Relaxed structures: SnCu

The outermost plane of Sn on both faces of a (10-10) film of SnCu was replaced by Al, Pd or Pt. The film has 12 atoms in its cell. They relaxed, at the in-plane lattice that an earlier step gave it.

A (10-10) film of SnCu, about 11 Å thick, relaxed in LDA (VASP):
12
Lattice="4.0765 0 0 0 4.9356 0 0 0 22.4142" pbc="T T F"
Sn 0 1.234 6.71
Cu 2.038 0.002 7.742
Cu 2.038 2.466 7.742
Sn 0 3.702 8.781
Sn 2.038 1.234 10.074
Cu 0 0 11.207
Cu 0 2.468 11.207
Sn 2.038 3.702 12.34
Sn 0 1.234 13.633
Cu 2.038 2.47 14.672
Cu 2.038 4.934 14.672
Sn 0 3.702 15.704

A (10-10) film of SnCu, about 11 Å thick, relaxed in PBE (SIESTA):
12
Lattice="4.0765 0 0 0 4.9356 0 0 0 22.4142" pbc="T T F"
Sn 0 1.234 6.305
Cu 2.038 2.471 7.488
Cu 2.038 4.933 7.488
Sn 0 3.702 8.701
Sn 2.038 1.234 9.921
Cu 0 0 11.207
Cu 0 2.468 11.207
Sn 2.038 3.702 12.493
Sn 0 1.234 13.713
Cu 2.038 0.003 14.926
Cu 2.038 2.465 14.926
Sn 0 3.702 16.109

A (10-10) film of SnCu, about 11 Å thick, with Al for the outermost Sn, relaxed in LDA (VASP):
12
Lattice="4.0765 0 0 0 4.9356 0 0 0 21.9928" pbc="T T F"
Al 0 1.234 6.997
Cu 2.038 0.019 7.515
Cu 2.038 2.449 7.515
Sn 0 3.702 8.543
Sn 2.038 1.234 9.902
Cu 0 0 10.996
Cu 0 2.468 10.996
Sn 2.038 3.702 12.09
Sn 0 1.234 13.45
Cu 2.038 2.486 14.478
Cu 2.038 4.917 14.478
Al 0 3.702 14.996

A (10-10) film of SnCu, about 11 Å thick, with Al for the outermost Sn, relaxed in PBE (SIESTA):
12
Lattice="4.0765 0 0 0 4.9356 0 0 0 21.9928" pbc="T T F"
Al 0 1.234 6.598
Cu 2.038 0.004 7.194
Cu 2.038 2.464 7.194
Sn 0 3.702 8.462
Sn 2.038 1.234 9.69
Cu 0 0 10.996
Cu 0 2.468 10.996
Sn 2.038 3.702 12.303
Sn 0 1.234 13.53
Cu 2.038 2.472 14.799
Cu 2.038 4.931 14.799
Al 0 3.702 15.394

A (10-10) film of SnCu, about 11 Å thick, with Pd for the outermost Sn, relaxed in LDA (VASP):
12
Lattice="4.0765 0 0 0 4.9356 0 0 0 21.9928" pbc="T T F"
Sn 0 3.702 7.278
Cu 2.038 0.045 7.548
Cu 2.038 2.423 7.548
Pd 0 1.234 8.468
Sn 2.038 1.234 10.059
Cu 0 0 10.996
Cu 0 2.468 10.996
Sn 2.038 3.702 11.934
Pd 0 3.702 13.524
Cu 2.038 2.513 14.445
Cu 2.038 4.891 14.445
Sn 0 1.234 14.715

A (10-10) film of SnCu, about 11 Å thick, with Pt for the outermost Sn, relaxed in LDA (VASP):
12
Lattice="4.0765 0 0 0 4.9356 0 0 0 21.9928" pbc="T T F"
Sn 0 3.702 7.278
Cu 2.038 0.047 7.503
Cu 2.038 2.421 7.503
Pt 0 1.234 8.466
Sn 2.038 1.234 10.072
Cu 0 0 10.996
Cu 0 2.468 10.996
Sn 2.038 3.702 11.921
Pt 0 3.702 13.527
Cu 2.038 2.515 14.49
Cu 2.038 4.889 14.49
Sn 0 1.234 14.714
